Relaxed structures: Al2TaC2

The Al and Ta atoms of Al2TaC2 were arranged in different patterns on the sites that they share. All patterns used one cell of 10 atoms with 6 of these sites, and the atoms and the lattice relaxed.

Al2TaC2 (C2/m), Immm order, relaxed in r2SCAN:
{"group": "C2/m", "cell": {"a": 5.063, "b": 9.559, "c": 3.096, "beta": 127.68}, "sites": [["Al", "4h", 0, 0.3107, 0.5], ["C", "4g", 0, 0.1613, 0], ["Ta", "2c", 0, 0, 0.5]]}

Al2TaC2 (C2/m), Immm order, relaxed in PBEsol:
{"group": "C2/m", "cell": {"a": 5.08, "b": 9.453, "c": 3.075, "beta": 127.22}, "sites": [["Al", "4g", 0, 0.1866, 0], ["C", "4h", 0, 0.3371, 0.5], ["Ta", "2b", 0, 0.5, 0]]}

Al2TaC2 (Imm2), relaxed in r2SCAN:
{"group": "Imm2", "cell": {"a": 3.102, "b": 4.376, "c": 8.689}, "sites": [["Al", "2a", 0, 0, 0.1752], ["Al", "2a", 0, 0, 0.5], ["C", "2b", 0, 0.5, 0.1703], ["C", "2b", 0, 0.5, 0.8367], ["Ta", "2a", 0, 0, 0.8331]]}

Al2TaC2 (Imm2), relaxed in PBEsol:
{"group": "Imm2", "cell": {"a": 3.098, "b": 4.365, "c": 8.66}, "sites": [["Al", "2b", 0, 0.5, 0.0059], ["Al", "2b", 0, 0.5, 0.3317], ["C", "2a", 0, 0, 0.3357], ["C", "2a", 0, 0, 0.669], ["Ta", "2b", 0, 0.5, 0.6729]]}

Al2TaC2 (C2/m), C2/m order, relaxed in PBEsol:
{"group": "C2/m", "cell": {"a": 5.296, "b": 8.887, "c": 5.213, "beta": 108.41}, "sites": [["Al", "2a", 0, 0, 0], ["Al", "2d", 0, 0.5, 0.5], ["Al", "4g", 0, 0.3264, 0], ["C", "8j", 0.2419, 0.3357, 0.7557], ["Ta", "4h", 0, 0.1721, 0.5]]}
